Relaxed structures: NbWRuNi5

Biaxial strain was applied to NbWRuNi5 in the (001) plane. Positive strain is tensile. Indices refer to the conventional cell of the ordered crystal (Pmm2). On the tetragonal axes of the simpler crystal in which Ni and Ru aren't told apart, (001) is of the type {001}. The atoms and the rest of the lattice relaxed, so that the only stress is the imposed one.

NbWRuNi5 (Pmm2), -1% biaxial strain in the (001) plane, relaxed in r2SCAN (VASP):
{"group": "Pmm2", "cell": {"a": 3.598, "b": 3.713, "c": 7.326}, "sites": [["Nb", "1a", 0, 0, 0.5017], ["Ni", "1b", 0, 0.5, 0.2449], ["Ni", "1b", 0, 0.5, 0.7559], ["Ni", "1c", 0.5, 0, 0.7536], ["Ni", "1d", 0.5, 0.5, 0.5053], ["Ni", "1d", 0.5, 0.5, 0.9936], ["Ru", "1c", 0.5, 0, 0.2452], ["W", "1a", 0, 0, 0.9998]]}

NbWRuNi5 (Pmm2), -1% biaxial strain in the (001) plane, relaxed in PBEsol (VASP):
{"group": "Pmm2", "cell": {"a": 3.582, "b": 3.691, "c": 7.304}, "sites": [["Nb", "1a", 0, 0, 0.5017], ["Ni", "1b", 0, 0.5, 0.2451], ["Ni", "1b", 0, 0.5, 0.7554], ["Ni", "1c", 0.5, 0, 0.7534], ["Ni", "1d", 0.5, 0.5, 0.5047], ["Ni", "1d", 0.5, 0.5, 0.9944], ["Ru", "1c", 0.5, 0, 0.2457], ["W", "1a", 0, 0, 0.9996]]}

NbWRuNi5 (Pmm2), -2% biaxial strain in the (001) plane, relaxed in r2SCAN (VASP):
{"group": "Pmm2", "cell": {"a": 3.562, "b": 3.676, "c": 7.414}, "sites": [["Nb", "1a", 0, 0, 0.5016], ["Ni", "1b", 0, 0.5, 0.2453], ["Ni", "1b", 0, 0.5, 0.7556], ["Ni", "1c", 0.5, 0, 0.7535], ["Ni", "1d", 0.5, 0.5, 0.5051], ["Ni", "1d", 0.5, 0.5, 0.9938], ["Ru", "1c", 0.5, 0, 0.2452], ["W", "1a", 0, 0, 0.9999]]}

NbWRuNi5 (Pmm2), -2% biaxial strain in the (001) plane, relaxed in PBEsol (VASP):
{"group": "Pmm2", "cell": {"a": 3.546, "b": 3.654, "c": 7.389}, "sites": [["Nb", "1a", 0, 0, 0.5016], ["Ni", "1b", 0, 0.5, 0.2454], ["Ni", "1b", 0, 0.5, 0.7551], ["Ni", "1c", 0.5, 0, 0.7533], ["Ni", "1d", 0.5, 0.5, 0.5044], ["Ni", "1d", 0.5, 0.5, 0.9947], ["Ru", "1c", 0.5, 0, 0.2457], ["W", "1a", 0, 0, 0.9997]]}

NbWRuNi5 (Pmm2), -3% biaxial strain in the (001) plane, relaxed in r2SCAN (VASP):
{"group": "Pmm2", "cell": {"a": 3.525, "b": 3.638, "c": 7.501}, "sites": [["Nb", "1a", 0, 0, 0.5016], ["Ni", "1b", 0, 0.5, 0.2457], ["Ni", "1b", 0, 0.5, 0.7553], ["Ni", "1c", 0.5, 0, 0.7534], ["Ni", "1d", 0.5, 0.5, 0.505], ["Ni", "1d", 0.5, 0.5, 0.9939], ["Ru", "1c", 0.5, 0, 0.2452], ["W", "1a", 0, 0, 0]]}

NbWRuNi5 (Pmm2), -3% biaxial strain in the (001) plane, relaxed in PBEsol (VASP):
{"group": "Pmm2", "cell": {"a": 3.51, "b": 3.617, "c": 7.474}, "sites": [["Nb", "1a", 0, 0, 0.5016], ["Ni", "1b", 0, 0.5, 0.2458], ["Ni", "1b", 0, 0.5, 0.7548], ["Ni", "1c", 0.5, 0, 0.7533], ["Ni", "1d", 0.5, 0.5, 0.5042], ["Ni", "1d", 0.5, 0.5, 0.9948], ["Ru", "1c", 0.5, 0, 0.2457], ["W", "1a", 0, 0, 0.9998]]}

NbWRuNi5 (Pmm2), -3% biaxial strain in the (001) plane, other dimensions held, relaxed in r2SCAN (VASP):
{"group": "Pmm2", "cell": {"a": 3.525, "b": 3.638, "c": 7.237}, "sites": [["Nb", "1a", 0, 0, 0.5025], ["Ni", "1b", 0, 0.5, 0.2459], ["Ni", "1b", 0, 0.5, 0.7548], ["Ni", "1c", 0.5, 0, 0.7528], ["Ni", "1d", 0.5, 0.5, 0.5062], ["Ni", "1d", 0.5, 0.5, 0.993], ["Ru", "1c", 0.5, 0, 0.2463], ["W", "1a", 0, 0, 0.9986]]}

NbWRuNi5 (Pmm2), -3% biaxial strain in the (001) plane, other dimensions held, relaxed in PBEsol (VASP):
{"group": "Pmm2", "cell": {"a": 3.51, "b": 3.617, "c": 7.216}, "sites": [["Nb", "1a", 0, 0, 0.5025], ["Ni", "1b", 0, 0.5, 0.2461], ["Ni", "1b", 0, 0.5, 0.7543], ["Ni", "1c", 0.5, 0, 0.7526], ["Ni", "1d", 0.5, 0.5, 0.5055], ["Ni", "1d", 0.5, 0.5, 0.9938], ["Ru", "1c", 0.5, 0, 0.2467], ["W", "1a", 0, 0, 0.9984]]}
